Relaxed structures: PtMoSe4

In PtMoSe4, every Se atom was replaced by S or Te. Each began in the structure of PtMoSe4, and the atoms and the lattice relaxed within its symmetry.

PtMoS4 (P-3m1), unstable to distortion according to a learned potential, relaxed in rev-vdW-DF2 (VASP):
{"group": "P-3m1", "cell": {"a": 3.414, "c": 10.881}, "sites": [["Mo", "1a", 0, 0, 0], ["Pt", "1b", 0, 0, 0.5], ["S", "2d", "1/3", "2/3", 0.1346], ["S", "2d", "1/3", "2/3", 0.6215]]}

PtMoTe4 (P-3m1), unstable to distortion according to a learned potential, relaxed in rev-vdW-DF2 (VASP):
{"group": "P-3m1", "cell": {"a": 3.881, "c": 11.764}, "sites": [["Mo", "1a", 0, 0, 0], ["Pt", "1b", 0, 0, 0.5], ["Te", "2d", "1/3", "2/3", 0.14], ["Te", "2d", "1/3", "2/3", 0.6246]]}

PtMoS4 (P-3m1), held on the lattice of PtMoSe4, relaxed in rev-vdW-DF2 (VASP):
{"group": "P-3m1", "cell": {"a": 3.573, "c": 11.448}, "sites": [["Mo", "1a", 0, 0, 0], ["Pt", "1b", 0, 0, 0.5], ["S", "2d", "1/3", "2/3", 0.122], ["S", "2d", "1/3", "2/3", 0.6083]]}
